Hexagonal BeZnS2 from first principles

BeZnS2 was derived from HgZnS2 (Amm2; itself made from HgTe by substitution) by replacing Hg by Be.

The geometry is from PBEsol (VASP, 450 eV cutoff) under symmetry constraints. Single-point runs followed with r2SCAN (VASP). Values from the machine-learned potential MACE-MPA-0 follow a separate relaxation.

Computing times, on virtual CPUs of a shared server
Method | k-points | One run
PBEsol (VASP) | 6×9×9 | 26 s on 1 CPU
r2SCAN (VASP) | 6×9×9 | 3 min on 1 CPU
MACE-MPA-0 | n/a | under 1 s on 1 CPU
One run is the wall time to compute the 4-atom cell from scratch, at fixed geometry with those k-points, plus any analysis of its bands, orbitals and charges, which differs between methods.

A machine-learned potential finds that this structure, once disturbed, distorts and gains at least 198 meV per atom. The formation energy's elemental references include the S8 molecule.

Property | Method and value
Band gap (eV) | PBEsol gives 2.05, r2SCAN gives 2.68
Formation energy (eV/atom) | PBEsol gives −0.645, MACE-MPA-0 gives −0.635
Volume per atom (Å³) | PBEsol gives 17.45, MACE-MPA-0 gives 17.78
Bulk modulus (GPa) | MACE-MPA-0 gives 70
Harmonic-mean electron mass (m_e) | PBEsol gives 0.257
Harmonic-mean hole mass (m_e) | PBEsol gives 0.53

In PBEsol the gap is direct; the valence edge is mainly S p; the conduction edge is mainly Zn s and S s.

At 0 K, MACE-MPA-0 finds it unstable, with imaginary vibration at the zone centre (down to 371i cm⁻¹).

The crystal is hexagonal (P-6m2). Its primitive cell in POSCAR format:
BeZnS2
1.0
5.6952 0 0
0 1.8811 3.2582
0 -1.8811 3.2582
S Zn Be
2 1 1
Direct
0 0.6667 0.6667
0.5 0.3333 0.3333
0 0.3333 0.3333
0.5 0.6667 0.6667

Be has 3 S at 2.17 Å; Zn has 3 S at 2.17 Å.